Relaxed structures: CdZnSiO4

In CdZnSiO4, one O atom in 16 (site 2 of 2) was replaced by N, F or P. All runs used one cell of 28 atoms, in which the atoms and the lattice relaxed.

CdZnSiO4 (I212121), relaxed in revTPSS (VASP):
{"group": "I2_12_12_1", "cell": {"a": 6.781, "b": 6.925, "c": 7.519}, "sites": [["Cd", "4b", 0.25, 0.1709, 0.5], ["O", "8d", 0.0167, 0.4971, 0.5647], ["O", "8d", 0.2199, 0.3, 0.2342], ["Si", "4a", 0.149, 0.5, 0.75], ["Zn", "4c", 0, 0.25, 0.0647]]}

N substituting for O (site 2 of 2) in CdZnSiO4 (I212121), 1 in 16, spin-polarized, relaxed in PBEsol (Quantum ESPRESSO):
28
Lattice="-6.6955 0.0173 -0.0182 0.0181 -7.1139 -0.007 0.0201 0.0075 7.4048" pbc="T T T"
Cd -1.63 -6.005 0.029
O -3.452 -0.064 0.432
O -3.357 -3.391 0.489
Zn -6.659 -1.761 0.521
Si -4.297 -7.083 1.829
Si -2.402 -3.5 1.823
O -1.448 -2.161 1.797
O -5.243 -1.329 1.832
O -5.18 -5.697 1.89
N -1.429 -4.945 1.869
Zn -0.025 -5.367 3.137
O -3.318 -6.99 3.161
O -3.272 -3.613 3.219
Cd -5.04 -2.425 3.672
Cd -1.662 -1.161 3.713
O -6.606 -7.023 4.155
Zn -3.294 -5.322 4.237
O -0.029 -3.664 4.222
O -4.776 -5.718 5.475
O -4.766 -1.346 5.524
Si -5.688 0.016 5.516
O -1.876 -4.931 5.551
Si -0.953 -3.568 5.58
O -1.85 -2.185 5.6
Zn -3.341 -1.743 6.82
O -6.591 -0.078 6.892
O -0.038 -3.487 6.959
Cd -4.98 -4.711 7.371

F substituting for O (site 2 of 2) in CdZnSiO4 (I212121), 1 in 16, relaxed in PBEsol (Quantum ESPRESSO):
28
Lattice="-6.7027 0.0595 -0.0683 0.0613 -7.2524 0.1175 0.0743 -0.1233 7.4536" pbc="T T T"
Cd -5.105 -4.787 0.077
O -3.443 -0.06 0.404
O -3.368 -3.477 0.493
Zn -6.663 -1.753 0.549
F -1.492 -4.877 1.756
Si -2.448 -3.511 1.835
O -5.191 -1.365 1.816
Si -4.242 -7.23 1.928
O -1.455 -2.226 1.863
O -5.193 -5.874 1.986
O -3.255 -7.094 3.248
O -3.257 -3.762 3.23
Zn -6.184 -5.53 3.619
Cd -5.019 -2.469 3.663
Cd -1.73 -1.192 3.789
O -6.596 -0.055 4.24
Zn -3.232 -5.435 4.324
O 0.013 -3.831 4.265
O -4.653 -1.43 5.545
O -4.761 -5.899 5.552
O -1.823 -5.052 5.62
Si -5.615 -0.106 5.573
Si -0.889 -3.691 5.655
O -1.783 -2.312 5.654
Zn -3.299 -1.935 6.877
O 0.038 -3.622 7.02
O -6.481 -0.164 6.98
Cd -1.581 -6.372 7.295

P substituting for O (site 2 of 2) in CdZnSiO4 (I212121), 1 in 16, spin-polarized, relaxed in PBEsol (Quantum ESPRESSO):
28
Lattice="-6.7846 0.1239 -0.1039 0.1294 -7.1834 0.0278 0.1134 -0.0285 7.496" pbc="T T T"
Cd -5.163 -4.686 -0.04
O -3.536 -0.097 0.339
O -3.47 -3.343 0.489
Zn 0.02 -1.775 0.601
Si -4.203 -7.107 1.793
Si -2.516 -3.418 1.824
O -1.524 -2.103 1.805
O -5.351 -1.219 1.801
O -4.993 -5.664 1.895
P -1.314 -5.271 1.956
O -3.25 -7.053 3.169
Zn -6.373 -5.35 3.341
O -3.332 -3.52 3.254
Cd -5.051 -2.25 3.651
Cd -1.626 -1.074 3.733
Zn -3.198 -5.282 4.203
O -6.557 0.081 4.217
O -6.598 -3.6 4.256
O -4.643 -5.708 5.526
O -1.774 -4.923 5.545
O -4.641 -1.285 5.539
Si -0.823 -3.574 5.648
O -1.731 -2.195 5.615
Si -5.597 0.044 5.563
Zn -3.276 -1.815 6.824
O -6.526 -0.033 6.914
O 0.056 -3.498 7.053
Cd -1.507 -6.21 7.236

P substituting for O (site 2 of 2) in CdZnSiO4 (I212121), 1 in 16, spin-polarized, relaxed in revTPSS (VASP):
28
Lattice="-6.9145 0.1012 -0.0851 0.1116 -6.9577 0.0477 0.0923 -0.048 7.6334" pbc="T T T"
Cd -5.277 -4.627 -0.001
O -3.691 0.011 0.369
O -3.497 -3.343 0.516
Zn 0.012 -1.693 0.57
O -1.551 -2.035 1.763
O -5.465 -1.239 1.796
Si -4.346 -6.89 1.877
Si -2.537 -3.356 1.855
O -5.122 -5.441 2.063
P -1.356 -5.233 2.07
O -3.512 0.01 3.212
O -3.317 -3.341 3.321
Zn -6.523 -5.207 3.516
Cd -5.142 -2.184 3.733
Cd -1.665 -1.135 3.793
Zn -3.28 -5.14 4.262
O -6.665 -0.054 4.323
O 0.071 -3.504 4.422
O -4.789 -5.501 5.556
O -1.825 -4.812 5.614
O -4.758 -1.325 5.721
Si -5.702 0.012 5.669
Si -0.883 -3.452 5.767
O -1.789 -2.066 5.82
Zn -3.376 -1.781 7.029
O -6.488 -6.903 7.104
O 0.009 -3.463 7.166
Cd -1.595 -6.012 7.39
